Relaxed structures: LiGaTe2

In LiGaTe2, every Ga atom was replaced by Al or In. Each began in the structure of LiGaTe2, and the atoms and the lattice relaxed within its symmetry.

LiAlTe2 (I-42d), relaxed in PBE (GPAW):
{"group": "I-42d", "cell": {"a": 6.418, "c": 11.92}, "sites": [["Al", "4a", 0, 0, 0], ["Li", "4b", 0, 0, 0.5], ["Te", "8d", 0.2321, 0.75, 0.125]]}

LiAlTe2 (I-42d), held on the lattice of LiGaTe2, relaxed in PBE (GPAW):
{"group": "I-42d", "cell": {"a": 6.408, "c": 11.993}, "sites": [["Al", "4a", 0, 0, 0], ["Li", "4b", 0, 0, 0.5], ["Te", "8d", 0.2321, 0.75, 0.125]]}
